Cubic Zn2Ta2O7 from first principles

This crystal was derived from Cd2Ta2O7 (Fd-3m) by replacing Cd by Zn.

PBEsol: plane-wave DFT (Quantum ESPRESSO), gave the structure
r2SCAN0: hybrid DFT (VASP), at the PBEsol geometry
MACE-MPA-0: machine-learned potential, relaxed for itself

Computing times, on virtual CPUs of a shared server
Method | k-points | One run
PBEsol (Quantum ESPRESSO) | 4×4×4 | 2 min on 8 CPUs
r2SCAN (VASP) | 4×4×4 | not given
r2SCAN0 (VASP) | 2×2×2 | not given
MACE-MPA-0 | n/a | under 1 s on 1 CPU
One run is the wall time to compute the 22-atom cell from scratch, at fixed geometry with those k-points, plus any analysis of its bands, orbitals and charges, which differs between methods.

A machine-learned potential finds that this structure, once disturbed, distorts and gains at least 61 meV per atom.

The crystal is cubic (Fd-3m). Its primitive cell in extended XYZ format, in Å:
22
Lattice="0 5.0835 5.0835 5.0835 0 5.0835 5.0835 5.0835 0" pbc="T T T"
O 7.625 7.625 5.589
O 5.083 5.083 3.047
O 7.625 9.662 7.625
O 5.589 7.625 7.625
O 9.662 7.625 7.625
O 7.625 5.589 7.625
O 5.083 3.047 5.083
O 5.083 7.12 5.083
O 2.542 2.542 2.542
O 0 0 0
O 7.625 7.625 9.662
O 3.047 5.083 5.083
O 7.12 5.083 5.083
O 5.083 5.083 7.12
Zn 1.271 1.271 1.271
Zn 1.271 3.813 3.813
Zn 3.813 3.813 1.271
Zn 3.813 1.271 3.813
Ta 6.354 6.354 6.354
Ta 6.354 3.813 3.813
Ta 3.813 3.813 6.354
Ta 3.813 6.354 3.813

Property | PBEsol | r2SCAN0 | MACE-MPA-0
Band gap (eV) | 1.67 | 4.54 | n/a
Formation energy (eV/atom) | −2.200 | n/a | −2.325
Volume per atom (Å³) | 11.94 | n/a | 12.54
Bulk modulus (GPa) | n/a | n/a | 139

In PBEsol the gap is indirect; the valence edge is mainly O p.

At 0 K, MACE-MPA-0 finds it unstable, with imaginary vibration at the zone centre (down to 125i cm⁻¹).